Crystal record: FeHg3Al9Si5 (P-62m)

The starting structure is that of Mg3FeAl9Si5 (P-62m), with Mg replaced by Hg.

Method
VASP relaxed the atoms and the lattice in PBE, with PBE PAW potentials (Al, Si, Fe_pv, Hg), a 520 eV cutoff, Gaussian smearing of 0.1 eV and 5×5×4 k-points along the computed cell's own vectors. The spins are collinear and spin–orbit coupling is left out, so no moment has an orbital part. An atom's moment is the part within a sphere round it, so the atoms' moments needn't add up to the cell's.

Computing times, on virtual CPUs of a shared server
Method | k-points | Work | Runs | Total CPU time
PBE (VASP) | 5×5×4 | 1 cell of 18 atoms, relaxed | 3 | 20 min
A total includes any relaxation, mostly from another method's geometry, and further runs for band edges, spin states, other properties or references, whose cells and meshes can differ.

A machine-learned potential finds that the relaxed structure, once disturbed, distorts and gains about 27 meV per atom or more. The PBE formation energy is against the pure elements, each relaxed by the same method, and has no fitted corrections. In a test on known compounds, such values lay typically 0.05 eV per atom from measured enthalpies, and over 0.18 in one case of ten.

Structure
The crystal is hexagonal (P-62m). Its 18-atom cell in extended XYZ format, in Å:
18
Lattice="6.8446 0 0 -3.4223 5.9276 0 0 0 7.9266" pbc="T T T"
Al 2.224 3.852 0
Al -1.199 2.076 0
Al 5.134 0 6.131
Al 2.397 0 0
Al -2.567 4.446 6.131
Al 5.134 0 1.796
Al -2.567 4.446 1.796
Al 0.855 1.482 6.131
Al 0.855 1.482 1.796
Si 3.422 1.976 1.36
Si 3.422 1.976 6.566
Si 0 0 3.963
Si 0 3.952 6.566
Si 0 3.952 1.36
Fe 0 0 0
Hg 3.058 0 3.963
Hg -1.529 2.648 3.963
Hg 1.893 3.279 3.963

Spin moments in μB, in the same order of atoms:
PBE: 0.00 0.00 0.00 0.00 0.00 0.00 0.00 0.00 0.00 0.00 0.00 0.00 0.00 0.00 0.00 0.00 0.00 0.00

Results
Property | Method and value
Net spin moment of the 18-atom cell | PBE gives 0.00 μB
Formation energy | PBE gives 0.057 eV/atom
Volume | PBE gives 17.87 Å³ per atom

In PBE the state given has no atom with a moment of 0.1 μB or more, and no gap or one of under 0.1 eV. Its spins started with sizes of 3 μB on Fe. The crystal was relaxed from a start with parallel spins. No antiparallel start was tried, and one might keep its moments. The relaxation kept the symmetry of the atoms and their starting spins. Any distortions of under 0.02 Å were then averaged out.

As the formation energy is positive, the crystal is unstable against its elements in this method.